Relaxed structures: Rh3Co7

In Rh3Co7, one Rh atom in 9 (next to 10 Co and 2 Rh) was replaced by Ru, Ag or Pt. All runs used one cell of 30 atoms, in which the atoms and the lattice relaxed.

Rh3Co7 (Cm), spin-polarized, relaxed in r2SCAN:
{"group": "Cm", "cell": {"a": 4.462, "b": 12.948, "c": 4.103, "beta": 90.04}, "sites": [["Co", "2a", 0.274, 0, 0.0001], ["Co", "4b", 0.2561, 0.3999, 0.9999], ["Co", "4b", 0.2754, 0.1949, 0], ["Co", "4b", 0.4327, 0.0973, 0.5], ["Rh", "2a", 0.4323, 0.5, 0.4999], ["Rh", "4b", 0.4326, 0.2997, 0.5001]]}

Rh3Co7 (started in Cm), spin-polarized, relaxed in PBEsol (doubtful: it relaxed to a cell whose proportions differ from the given one's by over 8%):
{"group": "Amm2", "cell": {"a": 4.077, "b": 12.811, "c": 4.42}, "sites": [["Co", "2a", 0, 0, 0.275], ["Co", "4d", 0, 0.0999, 0.7578], ["Co", "4d", 0, 0.1962, 0.2734], ["Co", "4e", 0.5, 0.0976, 0.4328], ["Rh", "2b", 0.5, 0, 0.9315], ["Rh", "4e", 0.5, 0.1999, 0.9327]]}

Ru substituting for Rh (next to 10 Co and 2 Rh) in Rh3Co7 (Cm), 1 in 9, spin-polarized, relaxed in r2SCAN:
30
Lattice="-4.1108 0 4.4554 -4.112 -6.4718 -2.2288 4.112 -6.4718 2.2288" pbc="T T T"
Rh -2.066 -10.349 0.299
Co -2.041 -7.733 0.301
Co -2.041 -5.211 0.301
Rh -2.066 -2.595 0.299
Co -4.116 -8.982 1
Co 0.001 -9.002 1
Co -4.091 -6.472 0.999
Co -0.009 -6.472 0.994
Co -4.116 -3.961 1
Co 0.001 -3.941 1
Co -0.008 -11.656 1.082
Co -0.008 -1.288 1.082
Co -2.065 -11.683 2.531
Rh -2.047 -9.066 2.529
Ru -6.163 -6.472 2.529
Rh -2.056 -6.472 2.533
Rh 2.052 -6.472 2.531
Rh -2.047 -3.878 2.529
Co -2.065 -1.261 2.531
Co -4.107 -10.42 3.232
Co -4.107 -2.523 3.232
Co -4.103 -7.761 3.308
Co -0.001 -7.769 3.318
Co -4.103 -5.182 3.308
Co -0.001 -5.174 3.318
Rh -2.052 -10.354 4.757
Co -2.058 -7.734 4.759
Co -2.058 -5.21 4.759
Rh -2.052 -2.589 4.757
Co -0.011 -6.472 5.469

Ru substituting for Rh (next to 10 Co and 2 Rh) in Rh3Co7 (Cm), 1 in 9, spin-polarized, relaxed in PBEsol (doubtful: it relaxed to a cell whose proportions differ from the given one's by over 8%):
30
Lattice="-4.0711 0 4.4152 -4.0713 -6.3991 -2.2078 4.0713 -6.3991 2.2078" pbc="T T T"
Rh -2.033 -10.24 0.297
Co -2.034 -7.642 0.297
Co -2.034 -5.156 0.297
Rh -2.033 -2.559 0.297
Co -4.071 -8.905 0.997
Co 0.002 -8.911 1
Co -4.076 -6.399 0.998
Co -0.002 -6.399 0.992
Co -4.071 -3.893 0.997
Co 0.002 -3.887 1
Co 0.007 -11.53 1.065
Co 0.007 -1.268 1.065
Co -2.037 -11.557 2.508
Rh -2.037 -8.958 2.507
Ru -6.106 -6.399 2.517
Rh -2.034 -6.399 2.51
Rh 2.034 -6.399 2.511
Rh -2.037 -3.84 2.507
Co -2.037 -1.242 2.508
Co -4.074 -10.287 3.205
Co -4.074 -2.511 3.205
Co -4.078 -7.669 3.272
Co 0.001 -7.679 3.279
Co -4.078 -5.129 3.272
Co 0.001 -5.12 3.279
Rh -2.036 -10.254 4.711
Co -2.037 -7.643 4.712
Co -2.037 -5.155 4.712
Rh -2.036 -2.545 4.711
Co 0.007 -6.399 5.415

Ag substituting for Rh (next to 10 Co and 2 Rh) in Rh3Co7 (Cm), 1 in 9, spin-polarized, relaxed in r2SCAN:
30
Lattice="-4.1132 0 4.4795 -4.1163 -6.4774 -2.2427 4.1163 -6.4774 2.2427" pbc="T T T"
Rh -2.057 -10.361 0.299
Co -2.063 -7.756 0.322
Co -2.063 -5.199 0.322
Rh -2.057 -2.594 0.299
Co -4.116 -9.021 1.025
Co -0.001 -8.999 1.019
Co -4.087 -6.477 0.971
Co 0.013 -6.477 1.016
Co -0.001 -3.956 1.019
Co -4.116 -3.933 1.025
Co -0.028 -11.618 1.114
Co -0.028 -1.337 1.114
Co -2.051 -11.689 2.509
Rh -2.06 -9.075 2.537
Ag -6.178 -6.477 2.533
Rh -2.051 -6.477 2.545
Rh 2.063 -6.477 2.536
Rh -2.06 -3.88 2.537
Co -2.051 -1.266 2.509
Co -4.111 -10.435 3.253
Co 0.002 -7.779 3.322
Co 0.002 -5.176 3.322
Co -4.111 -2.52 3.253
Co -4.086 -7.802 3.35
Co -4.086 -5.153 3.35
Rh -2.055 -10.347 4.784
Co -2.055 -7.752 4.778
Co -2.055 -5.203 4.778
Rh -2.055 -2.608 4.784
Co -0.034 -6.477 5.448

Ag substituting for Rh (next to 10 Co and 2 Rh) in Rh3Co7 (Cm), 1 in 9, spin-polarized, relaxed in PBEsol (doubtful: it relaxed to a cell whose proportions differ from the given one's by over 8%):
30
Lattice="-4.0879 0 4.4421 -4.0874 -6.4122 -2.2206 4.0874 -6.4122 2.2206" pbc="T T T"
Rh -2.049 -10.258 0.299
Co -2.042 -7.679 0.315
Co -2.042 -5.145 0.315
Rh -2.049 -2.566 0.299
Co -4.093 -8.934 1.021
Co -0.002 -8.928 1.018
Co -4.056 -6.412 0.964
Co 0.002 -6.412 0.999
Co -4.093 -3.89 1.021
Co -0.002 -3.897 1.018
Co -0.025 -11.511 1.094
Co -0.025 -1.314 1.094
Co -2.045 -11.562 2.491
Rh -2.042 -8.98 2.513
Ag -6.131 -6.412 2.511
Rh -2.051 -6.412 2.521
Rh 2.05 -6.412 2.517
Rh -2.042 -3.844 2.513
Co -2.045 -1.262 2.491
Co -4.081 -10.314 3.236
Co -4.081 -2.51 3.236
Co -4.062 -7.722 3.32
Co -0.001 -7.696 3.292
Co -4.062 -5.102 3.32
Co -0.001 -5.128 3.292
Rh -2.042 -10.23 4.741
Co -2.043 -7.674 4.737
Co -2.043 -5.15 4.737
Rh -2.042 -2.594 4.741
Co -0.035 -6.412 5.404

Pt substituting for Rh (next to 10 Co and 2 Rh) in Rh3Co7 (Cm), 1 in 9, spin-polarized, relaxed in r2SCAN:
30
Lattice="-4.1043 0 4.4685 -4.1066 -6.4844 -2.2363 4.1066 -6.4844 2.2363" pbc="T T T"
Rh -2.048 -10.375 0.3
Co -2.06 -7.753 0.308
Co -2.06 -5.215 0.308
Rh -2.048 -2.594 0.3
Co -4.102 -9.026 1.003
Co 0 -9.007 1.007
Co -4.101 -6.484 1.005
Co 0.009 -6.484 1.021
Co 0 -3.961 1.007
Co -4.102 -3.943 1.003
Co -0.01 -11.655 1.097
Co -0.01 -1.314 1.097
Co -2.046 -11.701 2.525
Rh -2.055 -9.08 2.534
Pt -6.163 -6.484 2.534
Rh -2.047 -6.484 2.537
Rh 2.054 -6.484 2.538
Rh -2.055 -3.889 2.534
Co -2.046 -1.268 2.525
Co -4.107 -10.436 3.233
Co -4.107 -2.533 3.233
Co -4.097 -7.793 3.331
Co 0.002 -7.784 3.323
Co -4.097 -5.176 3.331
Co 0.002 -5.185 3.323
Rh -2.053 -10.361 4.77
Co -2.05 -7.749 4.768
Co -2.05 -5.22 4.768
Rh -2.053 -2.608 4.77
Co -0.01 -6.484 5.463

Pt substituting for Rh (next to 10 Co and 2 Rh) in Rh3Co7 (Cm), 1 in 9, spin-polarized, relaxed in PBEsol (doubtful: it relaxed to a cell whose proportions differ from the given one's by over 8%):
30
Lattice="-4.0836 0 4.4283 -4.0831 -6.418 -2.2137 4.0831 -6.418 2.2137" pbc="T T T"
Rh -2.041 -10.271 0.298
Co -2.044 -7.677 0.305
Co -2.044 -5.159 0.305
Rh -2.041 -2.565 0.298
Co -4.083 -8.945 1.004
Co -0.001 -8.934 1.007
Co -4.076 -6.418 0.991
Co 0.003 -6.418 1.001
Co -4.083 -3.891 1.004
Co -0.001 -3.902 1.007
Co -0.009 -11.541 1.079
Co -0.009 -1.295 1.079
Co -2.041 -11.575 2.502
Rh -2.042 -8.982 2.508
Pt -6.126 -6.418 2.512
Rh -2.04 -6.418 2.516
Rh 2.042 -6.418 2.515
Rh -2.042 -3.854 2.508
Co -2.041 -1.261 2.502
Co -4.083 -10.315 3.217
Co -4.083 -2.521 3.217
Co -4.075 -7.711 3.295
Co 0 -7.701 3.286
Co -4.075 -5.125 3.295
Co 0 -5.135 3.286
Rh -2.042 -10.251 4.725
Co -2.042 -7.673 4.725
Co -2.042 -5.163 4.725
Rh -2.042 -2.585 4.725
Co -0.011 -6.418 5.412
